Relaxed structures: LuNbS6

A uniaxial stress strained a sheet of LuNbS6 in its plane, at right angles to a shortest lattice vector. Positive strain is tensile. The atoms and the rest of the lattice relaxed, so that the only stress is the imposed one.

A sheet of LuNbS6, relaxed in PBEsol (GPAW):
8
Lattice="0 3.4356 0 -5.0438 0 0 0 0 19.1872" pbc="T T F"
S -2.805 0 6.505
S -0.761 0 6.505
Nb -1.783 1.718 8.063
S -4.305 1.718 8.841
S -1.783 0 9.866
Lu -4.305 0 10.848
S -3.273 1.718 12.636
S -0.294 1.718 12.636

A sheet of LuNbS6, -1.5% uniaxial strain in its plane, at right angles to a shortest lattice vector, relaxed in PBEsol (GPAW):
8
Lattice="0 3.4409 0 -4.9677 0 0 0 0 19.1872" pbc="T T F"
S -2.778 0 6.49
S -0.734 0 6.49
Nb -1.756 1.72 8.047
S -4.24 1.72 8.854
S -1.756 0 9.852
Lu -4.24 0 10.866
S -3.207 1.72 12.65
S -0.305 1.72 12.65

A sheet of LuNbS6, +1.5% uniaxial strain in its plane, at right angles to a shortest lattice vector, relaxed in PBEsol (GPAW):
8
Lattice="0 3.4313 0 -5.119 0 0 0 0 19.1872" pbc="T T F"
S -2.832 0 6.52
S -0.787 0 6.52
Nb -1.81 1.716 8.078
S -4.369 1.716 8.829
S -1.81 0 9.879
Lu -4.369 0 10.83
S -3.337 1.716 12.622
S -0.282 1.716 12.622

A sheet of LuNbS6, +3% uniaxial strain in its plane, at right angles to a shortest lattice vector, relaxed in PBEsol (GPAW):
8
Lattice="0 3.4275 0 -5.1947 0 0 0 0 19.1872" pbc="T T F"
S -2.858 0 6.534
S -0.814 0 6.534
Nb -1.836 1.714 8.093
S -4.434 1.714 8.818
S -1.836 0 9.892
Lu -4.434 0 10.813
S -3.402 1.714 12.608
S -0.27 1.714 12.608

A sheet of LuNbS6, +3% uniaxial strain in its plane, at right angles to a shortest lattice vector, other dimensions held, relaxed in PBEsol (GPAW):
8
Lattice="0 3.4353 0 -5.1947 0 0 0 0 19.1872" pbc="T T F"
S -2.858 0 6.537
S -0.814 0 6.537
Nb -1.836 1.718 8.094
S -4.434 1.718 8.819
S -1.836 0 9.89
Lu -4.434 0 10.814
S -3.402 1.718 12.604
S -0.271 1.718 12.604
